Computed properties of YbPd5 (P6/mmm)

This crystal was modelled from LuNi5 (P6/mmm) by replacing Ni by Pt, then replacing Lu by Yb, then replacing Pt by Pd.

r2SCAN: meta-GGA DFT (VASP), gave the structure
PBEsol: plane-wave DFT (VASP), relaxed for itself

Computing times, on virtual CPUs of a shared Intel Xeon server
Method | k-points | One run
r2SCAN (VASP) | 9×9×9 | 2.6 min on 1 CPU
PBEsol (VASP) | 9×9×9 | 80 s on 1 CPU
LAK (VASP) | 9×9×9 | 1.9 min on 2 CPUs
One run is the wall time to compute the 6-atom cell from scratch, at fixed geometry with those k-points, plus any analysis of its bands, orbitals and charges, which differs between methods.

A machine-learned potential finds that this structure, once disturbed, distorts and gains at least 122 meV per atom. r2SCAN: The 4f electrons are frozen in the core as in Yb2+, so there are no 4f levels or moments. PBEsol: The 4f electrons are frozen in the core as in Yb2+, so there are no 4f levels or moments. r2SCAN (VASP): With the Yb_2 pseudopotential, volumes can be far from those in all-electron runs with the same functional: YbO's is 5% smaller and YbF2's over 10% smaller, while YbS's is 4% larger. PBEsol (VASP): With the Yb_2 pseudopotential, volumes can be far from those in all-electron runs with the same functional: YbO's is 5% smaller and YbF2's over 10% smaller, while YbS's is 4% larger. The density of states is a broadened average over interpolated bands, and can be 20% or more from the value at the Fermi level itself.

The crystal is hexagonal (P6/mmm). Its primitive cell in JSON:
{"lattice_angstrom": [[0.0, 4.541, 2.6217], [0.0, -4.541, 2.6217], [4.4385, 0.0, 0.0]], "species": ["Pd", "Pd", "Pd", "Pd", "Pd", "Yb"], "fractional": [[0.0, 0.5, 0.5], [0.3333, 0.6667, 0.0], [0.6667, 0.3333, 0.0], [0.5, 0.0, 0.5], [0.5, 0.5, 0.5], [0.0, 0.0, 0.0]]}

Property | r2SCAN | PBEsol
Formation energy (eV/atom) | −0.479 | −0.423
Volume per atom (Å³) | 17.61 | 17.14
Density of states within 0.4 eV of E_F (states/eV per atom) | 0.78 | 0.80

It has no band gap in r2SCAN, and the states at the Fermi level are mainly Pd d. In ABINIT, PBEsol gives a formation energy of −0.359 eV/atom (while in VASP it gives −0.423 eV/atom) and a density of states within 0.4 eV of E_F of 3.54 states/eV per atom (while in VASP it gives 0.80 states/eV per atom). All-electron PBEsol in the program FLEUR disagrees on the density of states within 0.4 eV of E_F, giving 3.00 states/eV per atom.

At 0 K, the machine-learned potential SevenNet-0 finds it unstable, with imaginary vibration at the zone centre (down to 35i cm⁻¹).